Computed properties of TlCu3O2 (P2)

This crystal was built from InCu3O2 (P2; itself made from Cu2O by substitution) by replacing In by Tl.

How was it computed?
We optimised the atoms and lattice with plane-wave r2SCAN in our DFT code, keeping the symmetry. We then ran the hybrid HSE06 (VASP) on the result. For comparison we relaxed it with PBEsol (our DFT code).

Computing times, on virtual CPUs of a shared AMD EPYC server
Method | k-points | One run
r2SCAN (our DFT code) | 5×6×3 | 1.9 min on 1 CPU
PBEsol (our DFT code) | 5×6×3 | 66 s on 1 CPU
LAK (VASP) | 5×6×3 | not given
MGGAC (VASP) | 5×6×3 | not given
HSE06 (VASP) | 3×3×2 | not given
HSE12 (VASP) | 3×3×2 | not given
One run is the wall time to compute the 12-atom cell from scratch, at fixed geometry with those k-points, plus any analysis of its bands, orbitals and charges, which differs between methods.

Spin-orbit coupling is left out of the properties listed below, though the crystal holds Tl.

Where are the atoms?
The crystal is monoclinic (P2). Its primitive cell in extended XYZ format, in Å:
12
Lattice="4.3511 0 -0.6035 0 4.3321 0 -1.0826 0 10.3979" pbc="T T T"
O 2.176 2.438 -0.302
O 3.107 0.156 7.827
O 1.634 1.619 4.897
O 0.162 0.156 1.967
Cu 1.158 3.516 0.801
Cu -0.137 1.295 9.315
Cu 2.111 3.516 8.994
Cu 3.406 1.295 0.479
Cu 0.927 0.836 3.461
Cu 2.341 0.836 6.334
Tl 0.278 2.997 6.693
Tl 2.991 2.997 3.101

What does the calculation predict?
Band gap (eV): r2SCAN gives 0.30, HSE06 gives 0.81, PBEsol gives 0.03
Formation energy (eV/atom): r2SCAN gives −0.505, PBEsol gives −0.404
Volume per atom (Å³): r2SCAN gives 16.10, PBEsol gives 15.68
Bulk modulus (GPa): PBEsol gives 62
Harmonic-mean electron mass (m_e): r2SCAN gives 0.159
Harmonic-mean hole mass (m_e): r2SCAN gives 1.41

In r2SCAN the gap is nearly direct; the valence edge is mainly Cu d and O p.

What is known of its stability?
At 0 K, r2SCAN finds no imaginary vibration at the zone centre.